Relaxed structures: MnFe4Pt3Ni4

In MnFe4Pt3Ni4, every Ni atom was replaced by Co or Pd. Each began in the structure of MnFe4Pt3Ni4, and the atoms and the lattice relaxed within its symmetry.

MnFe4Pt3Ni4 (Pmmm), spin-polarized, relaxed in PBEsol:
{"group": "Pmmm", "cell": {"a": 3.633, "b": 3.642, "c": 11.043}, "sites": [["Fe", "1d", 0.5, 0, 0.5], ["Fe", "1g", 0, 0.5, 0.5], ["Fe", "2r", 0, 0.5, 0.1717], ["Mn", "1f", 0.5, 0.5, 0], ["Ni", "2s", 0.5, 0, 0.1685], ["Ni", "2t", 0.5, 0.5, 0.3325], ["Pt", "1a", 0, 0, 0], ["Pt", "2q", 0, 0, 0.3342]]}

MnFe4Pt3Ni4 (Pmmm), spin-polarized, relaxed in HSE06 (doubtful: it relaxed to a cell whose proportions differ from the given one's by over 8%):
{"group": "Pmmm", "cell": {"a": 3.578, "b": 3.957, "c": 11.272}, "sites": [["Fe", "1d", 0.5, 0, 0.5], ["Fe", "1g", 0, 0.5, 0.5], ["Fe", "2s", 0.5, 0, 0.1742], ["Mn", "1f", 0.5, 0.5, 0], ["Ni", "2r", 0, 0.5, 0.1716], ["Ni", "2t", 0.5, 0.5, 0.3332], ["Pt", "1a", 0, 0, 0], ["Pt", "2q", 0, 0, 0.3359]]}

MnFe4Pt3Co4 (Pmmm), spin-polarized, relaxed in PBEsol (doubtful: it relaxed to a cell whose proportions differ from the given one's by over 8%):
{"group": "Pmmm", "cell": {"a": 3.608, "b": 3.66, "c": 11.102}, "sites": [["Co", "2r", 0, 0.5, 0.1724], ["Co", "2t", 0.5, 0.5, 0.3284], ["Fe", "1d", 0.5, 0, 0.5], ["Fe", "1g", 0, 0.5, 0.5], ["Fe", "2s", 0.5, 0, 0.1739], ["Mn", "1f", 0.5, 0.5, 0], ["Pt", "1a", 0, 0, 0], ["Pt", "2q", 0, 0, 0.335]]}

MnFe4Pt3Co4 (Pmmm), spin-polarized, relaxed in HSE06 (doubtful: it relaxed to a cell whose proportions differ from the given one's by over 8%):
{"group": "Pmmm", "cell": {"a": 3.549, "b": 4.112, "c": 11.069}, "sites": [["Co", "2r", 0, 0.5, 0.1768], ["Co", "2t", 0.5, 0.5, 0.3424], ["Fe", "1d", 0.5, 0, 0.5], ["Fe", "1g", 0, 0.5, 0.5], ["Fe", "2s", 0.5, 0, 0.1753], ["Mn", "1f", 0.5, 0.5, 0], ["Pt", "1a", 0, 0, 0], ["Pt", "2q", 0, 0, 0.3407]]}

MnFe4Pt3Pd4 (Pmmm), spin-polarized, not the ground state, relaxed in HSE06:
{"group": "Pmmm", "cell": {"a": 3.729, "b": 4.05, "c": 11.607}, "sites": [["Fe", "1d", 0.5, 0, 0.5], ["Fe", "1g", 0, 0.5, 0.5], ["Fe", "2s", 0.5, 0, 0.1761], ["Mn", "1f", 0.5, 0.5, 0], ["Pd", "2r", 0, 0.5, 0.1679], ["Pd", "2t", 0.5, 0.5, 0.344], ["Pt", "1a", 0, 0, 0], ["Pt", "2q", 0, 0, 0.3389]]}

MnFe4Pt3Pd4 (Pmmm), held on the lattice of MnFe4Pt3Ni4, spin-polarized, relaxed in r2SCAN:
{"group": "Pmmm", "cell": {"a": 3.641, "b": 3.729, "c": 11.249}, "sites": [["Fe", "1d", 0.5, 0, 0.5], ["Fe", "1g", 0, 0.5, 0.5], ["Fe", "2s", 0.5, 0, 0.1732], ["Mn", "1f", 0.5, 0.5, 0], ["Pd", "2r", 0, 0.5, 0.1668], ["Pd", "2t", 0.5, 0.5, 0.3399], ["Pt", "1a", 0, 0, 0], ["Pt", "2q", 0, 0, 0.34]]}

MnFe4Pt3Pd4 (Pmmm), held on the lattice of MnFe4Pt3Ni4, spin-polarized, relaxed in PBEsol:
{"group": "Pmmm", "cell": {"a": 3.633, "b": 3.642, "c": 11.043}, "sites": [["Fe", "1d", 0.5, 0, 0.5], ["Fe", "1g", 0, 0.5, 0.5], ["Fe", "2r", 0, 0.5, 0.1669], ["Mn", "1f", 0.5, 0.5, 0], ["Pd", "2s", 0.5, 0, 0.1653], ["Pd", "2t", 0.5, 0.5, 0.3388], ["Pt", "1a", 0, 0, 0], ["Pt", "2q", 0, 0, 0.3391]]}

MnFe4Pt3Pd4 (Pmmm), held on the lattice of MnFe4Pt3Ni4, spin-polarized, relaxed in HSE06:
{"group": "Pmmm", "cell": {"a": 3.639, "b": 3.863, "c": 11.246}, "sites": [["Fe", "1d", 0.5, 0, 0.5], ["Fe", "1g", 0, 0.5, 0.5], ["Fe", "2s", 0.5, 0, 0.1738], ["Mn", "1f", 0.5, 0.5, 0], ["Pd", "2r", 0, 0.5, 0.1673], ["Pd", "2t", 0.5, 0.5, 0.3421], ["Pt", "1a", 0, 0, 0], ["Pt", "2q", 0, 0, 0.338]]}
